Relaxed structures: NaNO3

In NaNO3, a fraction x of the Na atoms was replaced by Ag. Every composition used one cell of 10 atoms with 2 of these sites, and the atoms and the lattice relaxed.

NaNO3 (R-3c), relaxed in PBEsol+D3(BJ) (SIESTA):
{"group": "R-3c", "cell": {"a": 5.1, "c": 15.958}, "sites": [["N", "6a", 0, 0, 0.25], ["Na", "6b", 0, 0, 0], ["O", "18e", 0, 0.2497, 0.75]]}

NaAgN2O6 (R-3), relaxed in PBEsol (VASP):
{"group": "R-3", "cell": {"a": 5.11, "c": 16.59}, "sites": [["Ag", "3b", 0, 0, 0.5], ["N", "6c", 0, 0, 0.2508], ["Na", "3a", 0, 0, 0], ["O", "18f", 0.0057, 0.2502, 0.7493]]}

NaAgN2O6 (R-3), relaxed in r2SCAN (VASP):
{"group": "R-3", "cell": {"a": 5.12, "c": 16.446}, "sites": [["Ag", "3b", 0, 0, 0.5], ["N", "6c", 0, 0, 0.252], ["Na", "3a", 0, 0, 0], ["O", "18f", 0.0147, 0.2534, 0.7482]]}

NaAgN2O6 (R-3), relaxed in PBEsol+D3(BJ) (SIESTA):
{"group": "R-3", "cell": {"a": 5.125, "c": 16.002}, "sites": [["Ag", "3b", 0, 0, 0.5], ["N", "6c", 0, 0, 0.2511], ["Na", "3a", 0, 0, 0], ["O", "18f", 0.0121, 0.7572, 0.7491]]}

AgNO3 (R-3c), relaxed in HSE06 (VASP):
{"group": "R-3c", "cell": {"a": 5.225, "c": 17.582}, "sites": [["Ag", "6b", 0, 0, 0], ["N", "6a", 0, 0, 0.25], ["O", "18e", 0, 0.2395, 0.75]]}

AgNO3 (R-3c), relaxed in r2SCAN (VASP):
{"group": "R-3c", "cell": {"a": 5.157, "c": 16.924}, "sites": [["Ag", "6b", 0, 0, 0], ["N", "6a", 0, 0, 0.25], ["O", "18e", 0, 0.2453, 0.75]]}
